Relaxed structures from a DFT study of Cu on Mg's site in MgO (Fm-3m)

They can include metastable forms and reference structures, such as a clean host or a free molecule. Learned potentials proposed many of the starting structures, and made any amorphous part.

A periodic cell (CuMg38O39, charge -1), relaxed in r2SCAN:
78
Lattice="-6.306 4.204 6.306 -6.306 -6.306 4.204 6.306 4.204 6.306" pbc="T T T"
O -2.1 -2.104 2.094
Mg -2.078 -0.002 2.072
O 0.002 -0.002 2.215
Cu -6.307 -6.295 4.213
Mg -4.225 -4.233 4.199
O -4.197 -2.098 4.196
Mg -2.106 -2.1 4.193
Mg -4.2 0.003 4.203
O -2.109 0.002 4.207
Mg 0.001 0.002 4.223
O -4.203 2.102 4.2
Mg -2.101 2.1 4.202
O 0.002 2.11 4.208
Mg 2.103 2.1 4.202
Mg -6.306 -4.233 6.275
O -4.204 -4.208 6.301
O -6.305 -2.102 6.304
Mg -4.199 -2.109 6.298
O -2.108 -2.107 6.292
Mg -6.306 -0.026 6.307
O -4.196 -0.01 6.304
Mg -2.105 -0.005 6.306
O 0.001 0.002 6.298
O -6.305 1.984 6.302
Mg -4.228 2.127 6.302
O -2.091 2.09 6.304
Mg 0.002 2.092 6.308
O 2.095 2.09 6.305
O -4.085 4.201 6.301
Mg -2.078 4.202 6.302
Mg 2.08 4.202 6.302
O -8.397 -2.108 8.394
Mg -6.305 -2.11 8.395
O -4.211 -2.106 8.394
Mg -2.075 -2.105 8.428
Mg -8.407 -0.005 8.403
O -6.306 -0.011 8.414
Mg -4.205 -0.004 8.403
O -2.102 -0.003 8.406
Mg 0 -0.03 8.43
Mg -6.305 2.127 8.376
O -4.203 2.101 8.401
Mg -2.1 2.102 8.403
O 0.001 2.109 8.394
Mg 2.103 2.103 8.404
Mg -4.226 4.203 8.377
O -2.091 4.205 8.413
Mg 0.002 4.208 8.413
O 2.095 4.205 8.413
O -6.305 -2.104 10.506
O -2.219 -2.104 10.504
O -8.397 0.008 10.503
Mg -6.303 0.007 10.499
O -4.21 0.007 10.502
Mg -2.076 -0.028 10.505
O 0.002 0.114 10.504
O -6.306 2.097 10.508
Mg -4.201 2.103 10.5
O -2.11 2.108 10.502
Mg 0 2.123 10.5
O -4.195 4.205 10.513
Mg -2.104 4.208 10.509
O 0.001 4.198 10.503
O -2.1 6.307 10.506
Mg 0.001 6.333 10.534
Mg -8.407 -0.001 12.606
O -6.306 -0.013 12.598
Mg -4.204 -0.001 12.606
O -2.101 -0.005 12.607
Mg -6.304 2.095 12.583
O -4.194 2.097 12.599
Mg -2.104 2.095 12.605
Mg -4.2 4.198 12.613
O -2.109 4.194 12.611
Mg -2.075 6.331 12.608
O -6.304 2.099 14.591
Mg -4.228 2.099 14.736
O -4.204 4.202 14.712

A periodic cell (CuMg38O39, charge +1, atomic moments summing to 1.9 μB), relaxed in r2SCAN:
78
Lattice="-6.306 4.204 6.306 -6.306 -6.306 4.204 6.306 4.204 6.306" pbc="T T T"
O 0.001 -0.002 2.048
O -2.098 -2.1 2.093
Mg -2.108 -0.002 2.104
Mg -4.197 -4.2 4.199
O -4.211 -2.106 4.201
Mg -2.104 -2.104 4.195
Mg -4.2 0.003 4.199
O -2.093 -0.003 4.197
Mg 0.001 -0.001 4.231
O -4.207 2.105 4.204
Mg -2.103 2.1 4.198
O 0.001 2.089 4.197
Mg 2.105 2.1 4.198
Mg -6.305 -4.203 6.308
O -4.207 -4.21 6.297
O -6.305 -2.117 6.294
Mg -4.2 -2.109 6.302
O -2.093 -2.103 6.304
Mg -6.305 -0.033 6.303
O -4.212 0 6.3
Mg -2.104 -0.001 6.306
O 0.001 -0.009 6.314
O -6.305 2.15 6.302
Mg -4.197 2.094 6.301
O -2.106 2.108 6.302
Mg 0.001 2.098 6.306
O 2.107 2.108 6.302
O -8.411 -2.104 8.411
Mg -6.306 -2.108 8.401
O -4.199 -2.105 8.412
Mg -2.108 -2.104 8.397
Mg -8.408 -0.001 8.403
O -6.304 0.001 8.392
Mg -4.2 -0.001 8.403
O -2.097 -0.006 8.408
Mg 0.002 0.004 8.4
Mg -6.305 2.094 8.407
O -4.207 2.104 8.399
Mg -2.103 2.098 8.404
O 0.001 2.098 8.416
Mg 2.105 2.099 8.404
Mg -4.197 4.202 8.41
O -2.105 4.203 8.396
Mg 0.001 4.206 8.406
O 2.107 4.203 8.396
O -10.557 -2.104 10.506
Mg -8.375 -2.104 10.506
O -6.304 -2.104 10.506
Mg -4.234 -2.104 10.506
O -2.052 -2.104 10.506
O 0.001 -0.052 10.505
O -8.412 -0.009 10.505
Mg -6.305 0.001 10.501
O -4.199 -0.01 10.505
Mg -2.108 0.004 10.506
O -6.304 2.108 10.493
Mg -4.199 2.1 10.501
O -2.091 2.098 10.507
Mg 0.002 2.131 10.504
O -4.212 4.201 10.503
Mg -2.104 4.207 10.505
O 0.001 4.215 10.513
O -2.097 6.309 10.51
Mg 0.001 6.301 10.499
Mg -8.408 -0.001 12.609
O -6.305 0.009 12.61
Mg -4.201 -0.001 12.61
O -2.097 -0.006 12.603
Mg -6.305 2.099 12.577
O -4.212 2.101 12.61
Mg -2.104 2.096 12.608
Mg -4.2 4.202 12.612
O -2.092 4.204 12.606
Mg -2.108 6.298 12.607
Mg -4.197 2.1 14.703
O -4.206 4.198 14.714
O -6.305 2.1 14.759
Cu -6.304 2.1 16.811

A periodic cell (CuMg38O39, charge +3), relaxed in r2SCAN:
78
Lattice="-6.306 4.204 6.306 -6.306 -6.306 4.204 6.306 4.204 6.306" pbc="T T T"
O 0.006 0.009 1.963
O -2.087 -2.087 2.097
Mg -2.124 0.007 2.136
Cu -6.299 -6.297 4.21
Mg -4.17 -4.172 4.21
O -4.219 -2.099 4.213
Mg -2.103 -2.096 4.199
Mg -4.192 0.02 4.21
O -2.077 0.004 4.205
O -4.208 2.12 4.219
Mg -2.102 2.106 4.209
O 0.004 2.084 4.208
Mg 2.111 2.107 4.209
Mg 0.005 0.01 4.29
Mg -6.298 -4.18 6.339
O -4.205 -4.207 6.303
O -6.302 -2.125 6.294
Mg -4.194 -2.108 6.312
O -2.078 -2.094 6.318
Mg -6.302 -0.072 6.314
O -4.22 0.01 6.309
Mg -2.103 0.006 6.323
O 0.005 -0.011 6.341
Mg -4.171 2.082 6.312
O -2.103 2.126 6.315
Mg 0.006 2.106 6.324
O 2.115 2.125 6.315
O -6.299 2.245 6.316
O -8.409 -2.099 8.433
Mg -6.299 -2.109 8.408
O -4.19 -2.098 8.432
Mg -2.123 -2.096 8.388
Mg -8.407 0.006 8.411
O -6.3 0.009 8.386
Mg -4.193 0.007 8.412
O -2.087 -0.003 8.424
Mg 0.007 0.032 8.396
Mg -6.299 2.082 8.433
O -4.207 2.117 8.403
Mg -2.102 2.107 8.416
O 0.005 2.105 8.442
Mg 2.112 2.108 8.415
Mg -4.17 4.211 8.441
O -2.103 4.213 8.397
Mg 0.006 4.223 8.419
O 2.116 4.212 8.396
O -10.65 -2.095 10.516
Mg -8.324 -2.096 10.517
O -6.301 -2.095 10.515
Mg -4.278 -2.097 10.516
O -1.948 -2.096 10.517
O 0.006 -0.126 10.514
O -8.408 -0.011 10.512
Mg -6.299 0.009 10.505
O -4.19 -0.012 10.513
Mg -2.121 0.032 10.516
O -6.301 2.125 10.487
Mg -4.193 2.108 10.504
O -2.077 2.104 10.52
Mg 0.005 2.186 10.514
O -4.218 4.209 10.51
Mg -2.102 4.223 10.517
O 0.006 4.24 10.534
O -2.088 6.322 10.525
Mg 0.006 6.295 10.49
Mg -6.301 2.104 12.536
Mg -8.404 0.008 12.619
O -6.298 0.03 12.621
Mg -4.192 0.007 12.619
O -2.085 -0.004 12.608
O -4.219 2.109 12.623
Mg -2.104 2.095 12.619
Mg -4.193 4.21 12.629
O -2.077 4.214 12.614
Mg -2.123 6.287 12.617
Mg -4.17 2.109 14.692
O -4.206 4.202 14.731
O -6.299 2.106 14.867

A periodic cell (CuMg38O39, atomic moments summing to 1 μB), relaxed in r2SCAN:
78
Lattice="-6.306 4.204 6.306 -6.306 -6.306 4.204 6.306 4.204 6.306" pbc="T T T"
O -2.106 -2.102 2.088
Mg -2.117 -0.004 2.066
O -0.001 -0.004 2.058
Mg -4.194 -4.232 4.195
O -4.208 -2.111 4.198
Mg -2.105 -2.104 4.191
Mg -4.205 0 4.197
O -2.101 -0.006 4.187
Mg -0.003 -0.005 4.202
O -4.206 2.103 4.2
Mg -2.102 2.095 4.192
O -0.003 2.087 4.186
Mg 2.097 2.095 4.193
Mg -6.308 -4.216 6.287
O -4.206 -4.212 6.293
O -6.309 -2.113 6.287
Mg -4.205 -2.109 6.295
O -2.101 -2.103 6.305
Mg -6.309 -0.012 6.296
O -4.208 0.002 6.294
Mg -2.106 -0.005 6.302
O -0.003 -0.015 6.305
O -6.308 2.117 6.297
Mg -4.193 2.123 6.298
O -2.086 2.086 6.298
Mg -0.002 2.088 6.3
O 2.083 2.086 6.298
O -8.392 -2.107 8.387
Mg -6.308 -2.109 8.388
O -4.224 -2.107 8.387
Mg -2.118 -2.106 8.427
Mg -8.407 -0.002 8.396
O -6.308 0.003 8.389
Mg -4.209 -0.001 8.396
O -2.105 -0.007 8.404
Mg -0.002 -0.011 8.41
Mg -6.309 2.105 8.389
O -4.206 2.103 8.395
Mg -2.102 2.097 8.402
O -0.003 2.092 8.409
Mg 2.096 2.096 8.402
Mg -4.192 4.2 8.373
O -2.086 4.202 8.411
Mg -0.002 4.203 8.41
O 2.083 4.202 8.411
O -10.394 -2.106 10.501
Mg -8.376 -2.106 10.501
O -6.31 -2.106 10.501
Mg -4.245 -2.106 10.501
O -2.222 -2.106 10.502
O -8.392 0.008 10.5
Mg -6.308 0.007 10.498
O -4.224 0.009 10.501
Mg -2.116 -0.03 10.502
O -0.002 -0.024 10.502
O -6.308 2.109 10.493
Mg -4.205 2.1 10.497
O -2.103 2.092 10.504
Mg -0.003 2.106 10.502
O -4.21 4.197 10.493
Mg -2.106 4.204 10.503
O -0.002 4.207 10.511
O -2.106 6.306 10.505
Mg -0.003 6.31 10.511
Mg -8.408 -0.001 12.606
O -6.309 0.007 12.611
Mg -4.209 -0.001 12.606
O -2.104 -0.008 12.599
Mg -6.309 2.1 12.596
O -4.21 2.101 12.61
Mg -2.106 2.096 12.601
Mg -4.206 4.199 12.607
O -2.104 4.207 12.6
Mg -2.116 6.328 12.602
O -6.308 2.099 14.739
Mg -4.192 2.098 14.73
O -4.205 4.196 14.71
Cu -6.308 2.097 16.805

A periodic cell (CuMg38O39, charge +2, atomic moments summing to 0.9 μB), relaxed in r2SCAN:
78
Lattice="-6.306 4.204 6.306 -6.306 -6.306 4.204 6.306 4.204 6.306" pbc="T T T"
O -0.001 -0.001 1.944
O -2.101 -2.098 2.084
Mg -2.136 -0.005 2.094
Mg -4.174 -4.207 4.195
O -4.224 -2.116 4.201
Mg -2.109 -2.105 4.184
Mg -4.201 0.008 4.195
O -2.088 -0.008 4.183
O -4.211 2.106 4.204
Mg -2.105 2.095 4.19
O -0.003 2.07 4.185
Mg 2.1 2.096 4.191
Mg -0.003 -0.003 4.259
Mg -6.308 -4.199 6.31
O -4.211 -4.216 6.288
O -6.309 -2.133 6.275
Mg -4.203 -2.117 6.297
O -2.088 -2.101 6.309
Mg -6.309 -0.066 6.299
O -4.225 0.006 6.291
Mg -2.11 -0.004 6.307
O -0.003 -0.024 6.325
Mg -4.173 2.096 6.297
O -2.096 2.101 6.298
Mg -0.002 2.095 6.306
O 2.093 2.101 6.298
O -6.306 2.239 6.299
O -8.403 -2.108 8.403
Mg -6.309 -2.115 8.393
O -4.213 -2.106 8.402
Mg -2.137 -2.106 8.399
Mg -8.41 -0.001 8.395
O -6.309 0.008 8.37
Mg -4.207 0 8.396
O -2.1 -0.011 8.407
Mg -0.002 0.01 8.392
Mg -6.309 2.086 8.407
O -4.211 2.106 8.39
Mg -2.105 2.096 8.403
O -0.003 2.088 8.429
Mg 2.099 2.095 8.402
Mg -4.173 4.2 8.402
O -2.097 4.202 8.395
Mg -0.002 4.21 8.406
O 2.094 4.201 8.396
O -10.528 -2.106 10.502
Mg -8.364 -2.106 10.501
O -6.311 -2.105 10.501
Mg -4.261 -2.106 10.501
O -2.086 -2.105 10.501
O -0.001 -0.145 10.499
O -8.403 -0.006 10.5
Mg -6.308 0.001 10.492
O -4.213 -0.007 10.5
Mg -2.136 -0.003 10.501
O -6.309 2.119 10.473
Mg -4.202 2.099 10.491
O -2.087 2.088 10.507
Mg -0.003 2.16 10.499
O -4.225 4.196 10.49
Mg -2.109 4.213 10.501
O -0.002 4.227 10.523
O -2.101 6.311 10.51
Mg -0.002 6.294 10.489
Mg -6.308 2.097 12.539
Mg -8.411 -0.001 12.609
O -6.309 0.024 12.614
Mg -4.206 -0.001 12.607
O -2.099 -0.013 12.594
O -4.224 2.103 12.614
Mg -2.109 2.087 12.603
Mg -4.202 4.2 12.614
O -2.087 4.211 12.597
Mg -2.135 6.302 12.603
Mg -4.173 2.097 14.703
O -4.21 4.192 14.714
O -6.307 2.096 14.855
Cu -6.307 2.099 16.808

A periodic cell (CuMg79O80, charge -1), relaxed in r2SCAN:
160
Lattice="-4.204 8.408 8.408 -8.408 8.408 -4.204 -4.204 -8.408 8.408" pbc="T T T"
Cu -8.409 8.411 -4.201
O -4.204 4.204 -2.102
Mg -8.409 6.331 -2.129
O -6.306 6.306 -2.102
O -8.41 8.408 -1.98
O -4.218 2.113 -0.002
Mg -2.076 2.077 -0.001
Mg -8.41 4.207 -0.001
O -6.307 4.206 0
Mg -4.203 4.202 -0.003
Mg -10.506 6.31 -0.004
O -8.41 6.296 0.014
Mg -6.313 6.31 -0.004
Mg -8.41 8.408 0.022
Mg -10.506 10.507 -0.004
Mg -6.306 0 2.102
O -4.218 0 2.11
Mg -2.077 0 2.074
O -10.51 2.103 2.102
Mg -8.412 2.098 2.109
O -6.306 2.104 2.102
Mg -4.2 2.098 2.095
O -2.102 2.103 2.102
Mg -10.514 4.201 2.106
O -8.408 4.202 2.103
Mg -6.306 4.204 2.102
O -4.204 4.202 2.101
O -10.51 6.308 2.104
Mg -8.408 6.301 2.104
O -6.306 6.305 2.102
Mg -10.514 8.408 2.102
O -8.411 8.408 2.106
Mg -6.306 8.408 2.102
O -10.51 10.508 2.104
Mg -8.408 10.515 2.104
Mg -10.514 12.615 2.106
O -2.102 -4.204 4.204
Mg -6.304 -2.107 4.203
O -4.204 -2.102 4.2
O -10.388 0 4.205
Mg -8.385 0 4.206
O -6.302 0 4.207
Mg -4.201 0 4.198
O -2.114 0 4.216
Mg -10.536 2.077 4.204
O -8.394 2.113 4.206
Mg -6.304 2.107 4.204
O -4.204 2.102 4.2
O -10.499 4.219 4.204
Mg -8.409 4.202 4.206
O -6.305 4.206 4.204
Mg -4.202 4.207 4.205
O -2.102 4.204 4.204
Mg -10.505 6.308 4.205
O -8.404 6.306 4.204
Mg -6.299 6.31 4.208
O -4.202 6.296 4.19
O -10.511 8.408 4.201
Mg -8.402 8.408 4.207
O -6.314 8.408 4.19
Mg -10.505 10.509 4.205
O -8.404 10.51 4.204
O -10.499 12.597 4.204
Mg -6.302 -4.207 6.31
O -4.203 -4.189 6.295
Mg -8.412 -2.098 6.302
O -6.304 -2.1 6.306
Mg -4.203 -2.101 6.3
Mg -10.538 0 6.281
O -8.396 0 6.318
Mg -6.306 0 6.309
O -4.207 0 6.307
Mg -12.613 2.078 6.28
O -10.51 2.103 6.306
Mg -8.411 2.099 6.302
O -6.304 2.1 6.306
Mg -4.203 2.101 6.3
O -12.613 4.219 6.317
Mg -10.514 4.201 6.301
O -8.408 4.204 6.306
Mg -6.301 4.207 6.31
O -4.203 4.189 6.295
Mg -12.613 6.308 6.311
O -10.512 6.308 6.306
Mg -8.405 6.31 6.31
O -6.306 6.306 6.306
Mg -4.203 6.332 6.333
O -12.609 8.408 6.305
Mg -10.51 8.408 6.302
O -8.42 8.408 6.294
Mg -6.277 8.408 6.331
Mg -12.613 10.509 6.311
O -10.512 10.508 6.306
Mg -8.405 10.507 6.31
O -12.613 12.598 6.317
Mg -10.514 12.615 6.302
O -4.204 -6.182 8.408
O -6.317 -4.189 8.407
Mg -4.204 -4.179 8.408
O -8.412 -2.102 8.408
Mg -6.311 -2.1 8.406
O -4.204 -2.094 8.408
O -10.502 0 8.422
Mg -8.414 0 8.405
O -6.305 0 8.411
Mg -4.204 0 8.408
O -12.614 2.113 8.421
Mg -10.517 2.098 8.404
O -8.412 2.102 8.408
Mg -6.312 2.101 8.406
O -4.204 2.095 8.408
Mg -12.614 4.202 8.407
O -10.511 4.202 8.408
Mg -8.407 4.207 8.405
O -6.317 4.19 8.407
Mg -4.204 4.18 8.408
O -4.204 6.183 8.408
O -12.612 6.306 8.411
Mg -10.512 6.301 8.408
O -8.422 6.295 8.406
Mg -6.28 6.331 8.407
O -14.702 8.408 8.396
Mg -12.616 8.408 8.414
O -10.514 8.408 8.405
Mg -8.431 8.408 8.406
O -6.428 8.408 8.406
O -12.612 10.51 8.411
Mg -10.512 10.515 8.408
Mg -6.302 -4.207 10.505
Mg -8.408 -2.106 10.508
O -6.306 -2.1 10.508
O -8.405 0 10.506
Mg -6.303 0 10.51
O -10.51 2.104 10.51
Mg -8.408 2.107 10.507
O -6.306 2.1 10.508
O -12.612 4.206 10.511
Mg -10.51 4.204 10.51
O -8.408 4.206 10.509
Mg -6.302 4.207 10.505
O -14.714 6.306 10.51
Mg -12.616 6.31 10.517
O -10.51 6.304 10.51
Mg -8.404 6.31 10.503
O -6.306 6.305 10.51
Mg -14.739 8.408 10.539
O -12.598 8.408 10.501
Mg -6.31 -2.098 12.615
Mg -8.406 0 12.589
Mg -10.503 2.098 12.616
O -8.406 2.113 12.598
Mg -6.31 2.099 12.615
Mg -12.613 4.207 12.614
O -10.509 4.202 12.612
Mg -8.406 4.202 12.613
Mg -14.74 6.332 12.613
O -12.598 6.295 12.614
O -8.406 0 14.592
O -10.51 2.103 14.714
Mg -8.407 2.077 14.74

A periodic cell (CuMg79O80, charge +1, atomic moments summing to 1.9 μB), relaxed in r2SCAN:
160
Lattice="-4.204 8.408 8.408 -8.408 8.408 -4.204 -4.204 -8.408 8.408" pbc="T T T"
O -8.407 8.408 -2.156
O -4.204 4.204 -2.102
Mg -8.408 6.297 -2.093
O -6.312 6.312 -2.109
Cu 0 0 0
O -4.197 2.092 0.001
Mg -2.111 2.111 0
Mg -8.408 4.203 0.001
O -6.307 4.204 -0.002
Mg -4.205 4.205 0
Mg -10.509 6.304 0.001
O -8.407 6.317 -0.007
Mg -6.304 6.304 0
O -10.496 8.408 -0.006
Mg -8.407 8.408 0.036
Mg -10.51 10.512 0.001
Mg -6.306 0 2.102
O -4.195 0 2.091
Mg -2.109 0 2.112
O -10.517 2.096 2.108
Mg -8.408 2.104 2.1
O -6.306 2.101 2.102
Mg -4.204 2.104 2.104
O -2.094 2.096 2.095
Mg -10.508 4.205 2.101
O -8.41 4.204 2.103
Mg -6.306 4.204 2.102
O -4.202 4.204 2.101
O -10.508 6.306 2.103
Mg -8.408 6.304 2.107
O -6.306 6.307 2.102
Mg -10.509 8.408 2.109
O -8.405 8.408 2.111
Mg -6.306 8.408 2.102
O -10.508 10.51 2.103
Mg -8.408 10.512 2.107
Mg -10.508 12.611 2.101
O -2.102 -4.204 4.204
Mg -6.301 -2.104 4.204
O -4.199 -2.102 4.203
O -10.564 0 4.203
Mg -8.371 0 4.203
O -6.297 0 4.201
Mg -4.2 0 4.205
Mg -10.501 2.111 4.204
O -8.414 2.092 4.203
Mg -6.301 2.104 4.204
O -4.199 2.102 4.203
O -10.52 4.197 4.205
Mg -8.407 4.205 4.204
O -6.305 4.204 4.205
Mg -4.203 4.203 4.203
O -2.102 4.204 4.204
Mg -10.508 6.31 4.206
O -8.407 6.306 4.209
Mg -6.308 6.304 4.204
O -4.205 6.317 4.21
O -10.507 8.408 4.209
Mg -8.409 8.408 4.207
O -6.295 8.408 4.213
Mg -10.508 10.506 4.206
O -8.407 10.51 4.209
O -10.52 12.619 4.205
Mg -6.307 -4.203 6.304
O -4.203 -4.211 6.316
Mg -8.406 -2.104 6.306
O -6.305 -2.102 6.304
Mg -4.202 -2.098 6.304
Mg -10.5 0 6.313
O -8.414 0 6.293
Mg -6.3 0 6.305
O -4.199 0 6.303
Mg -12.612 2.111 6.315
O -10.516 2.096 6.299
Mg -8.406 2.104 6.306
O -6.305 2.102 6.304
Mg -4.202 2.098 6.305
O -12.613 4.197 6.296
Mg -10.509 4.205 6.307
O -8.408 4.204 6.306
Mg -6.307 4.203 6.304
O -4.203 4.211 6.316
Mg -12.613 6.31 6.308
O -10.511 6.306 6.308
Mg -8.409 6.304 6.306
O -6.299 6.312 6.313
Mg -4.204 6.297 6.297
O -12.617 8.408 6.309
Mg -10.516 8.408 6.307
O -8.402 8.408 6.319
Mg -6.316 8.408 6.299
Mg -12.613 10.506 6.308
O -10.511 10.51 6.308
Mg -8.409 10.512 6.307
O -12.613 12.619 6.296
Mg -10.509 12.611 6.307
O -4.204 -6.361 8.408
O -6.296 -4.211 8.407
Mg -4.204 -4.168 8.408
O -8.409 -2.102 8.403
Mg -6.307 -2.098 8.406
O -4.204 -2.096 8.408
O -10.521 0 8.399
Mg -8.407 0 8.405
O -6.309 0 8.403
Mg -4.204 0 8.408
O -12.611 2.092 8.402
Mg -10.508 2.104 8.408
O -8.409 2.102 8.403
Mg -6.307 2.098 8.406
O -4.204 2.096 8.408
Mg -12.612 4.205 8.409
O -10.511 4.204 8.406
Mg -8.409 4.203 8.408
O -6.296 4.211 8.407
Mg -4.204 4.168 8.408
O -12.617 6.306 8.409
Mg -10.515 6.304 8.408
O -8.401 6.316 8.409
Mg -6.315 6.297 8.408
O -4.204 6.361 8.408
Mg -12.615 8.408 8.407
O -10.519 8.408 8.411
Mg -8.444 8.408 8.409
O -6.252 8.408 8.409
O -12.617 10.51 8.409
Mg -10.515 10.512 8.408
Mg -6.307 -4.203 10.511
Mg -8.408 -2.104 10.505
O -6.308 -2.102 10.509
O -8.411 0 10.501
Mg -6.306 0 10.504
O -10.51 2.101 10.51
Mg -8.408 2.104 10.505
O -6.308 2.102 10.509
O -12.614 4.204 10.511
Mg -10.51 4.204 10.51
O -8.406 4.204 10.509
Mg -6.307 4.203 10.511
O -14.721 6.312 10.517
Mg -12.612 6.304 10.508
O -10.51 6.307 10.51
Mg -8.408 6.304 10.512
O -6.299 6.312 10.504
Mg -14.706 8.408 10.5
O -12.621 8.408 10.521
Mg -6.306 -2.104 12.611
Mg -8.408 0 12.575
O -6.319 0 12.618
Mg -10.512 2.104 12.612
O -8.409 2.091 12.618
Mg -6.306 2.104 12.611
Mg -12.611 4.203 12.612
O -10.509 4.204 12.614
Mg -8.407 4.205 12.611
Mg -14.705 6.297 12.612
O -12.618 6.316 12.611
O -10.503 2.096 14.721
Mg -8.408 2.111 14.705
O -8.409 0 14.768

A periodic cell (CuMg79O80, atomic moments summing to 1 μB), relaxed in r2SCAN:
160
Lattice="-4.204 8.408 8.408 -8.408 8.408 -4.204 -4.204 -8.408 8.408" pbc="T T T"
O -4.204 4.204 -2.102
Mg -8.408 6.31 -2.112
O -6.304 6.311 -2.106
O -8.408 8.408 -2.133
Cu 0 0 0
O -4.22 2.113 -0.001
Mg -2.115 2.083 0
Mg -8.409 4.208 -0.002
O -6.31 4.211 -0.002
Mg -4.206 4.205 -0.001
O -8.409 6.314 -0.007
Mg -6.305 6.31 -0.005
O -10.504 8.408 -0.006
Mg -8.407 8.408 0.005
Mg -6.306 0 2.102
O -4.219 0 2.109
Mg -2.118 0 2.079
O -10.508 2.099 2.106
Mg -8.402 2.103 2.104
O -6.306 2.106 2.102
Mg -4.21 2.103 2.1
O -2.104 2.099 2.098
Mg -10.508 4.201 2.105
O -8.408 4.207 2.101
Mg -6.306 4.208 2.102
O -4.204 4.207 2.104
O -10.51 6.306 2.1
Mg -8.408 6.307 2.102
O -6.306 6.31 2.102
Mg -10.511 8.408 2.103
O -8.408 8.408 2.102
Mg -6.306 8.408 2.102
O -10.509 10.51 2.1
Mg -8.408 10.509 2.102
Mg -10.508 12.615 2.104
O -2.102 -4.204 4.204
Mg -6.301 -2.108 4.205
O -4.203 -2.105 4.204
Mg -2.104 -2.1 4.2
O -10.393 0 4.205
Mg -8.372 0 4.207
O -6.296 0 4.207
Mg -4.202 0 4.202
Mg -10.496 2.083 4.204
O -8.392 2.113 4.205
Mg -6.301 2.109 4.205
O -4.203 2.106 4.204
Mg -2.104 2.1 4.2
O -10.512 4.201 4.203
Mg -8.406 4.205 4.205
O -6.302 4.211 4.206
Mg -4.203 4.208 4.206
O -2.102 4.204 4.204
Mg -10.51 6.307 4.204
O -8.408 6.306 4.204
Mg -6.307 6.31 4.209
O -4.202 6.314 4.211
O -10.513 8.408 4.202
Mg -8.41 8.408 4.205
O -6.303 8.408 4.211
Mg -10.51 10.51 4.204
O -8.408 10.51 4.204
O -10.512 12.616 4.203
Mg -6.306 -4.208 6.309
O -4.202 -4.209 6.31
Mg -8.4 -2.102 6.305
O -6.299 -2.105 6.309
Mg -4.202 -2.103 6.306
Mg -10.494 0 6.283
O -8.392 0 6.317
Mg -6.301 0 6.31
O -4.202 0 6.305
Mg -12.612 2.098 6.296
O -10.508 2.098 6.302
Mg -8.4 2.102 6.305
O -6.299 2.105 6.309
Mg -4.202 2.104 6.306
O -12.614 4.199 6.302
Mg -10.51 4.2 6.303
O -8.408 4.204 6.306
Mg -6.306 4.208 6.309
O -4.202 4.209 6.311
Mg -12.614 6.305 6.306
O -10.517 6.303 6.303
Mg -8.415 6.306 6.307
O -6.308 6.311 6.31
Mg -4.203 6.31 6.316
O -12.613 8.408 6.307
Mg -10.514 8.408 6.301
O -8.424 8.408 6.295
Mg -6.322 8.408 6.329
Mg -12.614 10.511 6.306
O -10.516 10.513 6.303
Mg -8.415 10.51 6.307
O -12.614 12.617 6.302
Mg -10.509 12.616 6.303
O -4.204 -6.312 8.408
O -6.304 -4.207 8.409
Mg -4.204 -4.194 8.408
O -8.407 -2.102 8.408
Mg -6.306 -2.101 8.408
O -4.204 -2.101 8.408
O -10.513 0 8.401
Mg -8.405 0 8.407
O -6.302 0 8.41
Mg -4.204 0 8.408
O -12.613 2.094 8.401
Mg -10.509 2.098 8.403
O -8.407 2.102 8.409
Mg -6.306 2.102 8.408
O -4.204 2.101 8.408
Mg -12.613 4.2 8.406
O -10.514 4.197 8.406
Mg -8.41 4.203 8.407
O -6.304 4.208 8.409
Mg -4.204 4.194 8.408
Mg -14.712 6.308 8.412
O -12.613 6.303 8.408
Mg -10.514 6.3 8.407
O -8.424 6.296 8.407
Mg -6.319 6.325 8.408
O -4.204 6.313 8.408
Mg -12.613 8.408 8.41
O -10.519 8.408 8.405
Mg -8.444 8.408 8.405
O -6.423 8.408 8.407
Mg -14.712 10.509 8.412
O -12.613 10.514 8.408
Mg -10.514 10.517 8.407
Mg -6.308 -4.207 10.508
Mg -8.408 -2.101 10.51
O -6.306 -2.102 10.512
O -8.408 0 10.51
Mg -6.304 0 10.509
O -10.51 2.098 10.51
Mg -8.408 2.102 10.51
O -6.306 2.103 10.512
O -12.612 4.201 10.509
Mg -10.51 4.201 10.51
O -8.408 4.201 10.512
Mg -6.308 4.207 10.508
O -14.712 6.309 10.514
Mg -12.606 6.305 10.512
O -10.51 6.302 10.51
Mg -8.414 6.305 10.508
O -6.308 6.309 10.506
Mg -14.697 8.408 10.534
O -12.597 8.408 10.503
Mg -8.408 0 12.607
O -6.311 0 12.618
Mg -10.511 2.098 12.617
O -8.407 2.094 12.619
Mg -12.61 4.203 12.613
O -10.506 4.197 12.614
Mg -8.407 4.2 12.614
Mg -14.7 6.326 12.612
O -12.596 6.296 12.613
O -8.407 0 14.746
O -10.511 2.098 14.718
Mg -8.407 2.099 14.724
